Relaxed structures: Ba2Ag2CSe

Hydrostatic pressure was applied to Ba2Ag2CSe. The atoms and the lattice relaxed at each pressure.

Ba2Ag2CSe (P-6m2), at 0.5 GPa, relaxed in PBEsol (VASP):
{"group": "P-6m2", "cell": {"a": 4.346, "c": 8.843}, "sites": [["Ag", "1c", "1/3", "2/3", 0], ["Ag", "1f", "2/3", "1/3", 0.5], ["Ba", "2g", 0, 0, 0.211], ["C", "1e", "2/3", "1/3", 0], ["Se", "1d", "1/3", "2/3", 0.5]]}

Ba2Ag2CSe (P-6m2), at 1 GPa, relaxed in PBEsol (VASP):
{"group": "P-6m2", "cell": {"a": 4.337, "c": 8.794}, "sites": [["Ag", "1c", "1/3", "2/3", 0], ["Ag", "1f", "2/3", "1/3", 0.5], ["Ba", "2g", 0, 0, 0.2115], ["C", "1e", "2/3", "1/3", 0], ["Se", "1d", "1/3", "2/3", 0.5]]}

Ba2Ag2CSe (P-6m2), at 1.5 GPa, relaxed in PBEsol (VASP):
{"group": "P-6m2", "cell": {"a": 4.329, "c": 8.746}, "sites": [["Ag", "1c", "1/3", "2/3", 0], ["Ag", "1f", "2/3", "1/3", 0.5], ["Ba", "2g", 0, 0, 0.2119], ["C", "1e", "2/3", "1/3", 0], ["Se", "1d", "1/3", "2/3", 0.5]]}
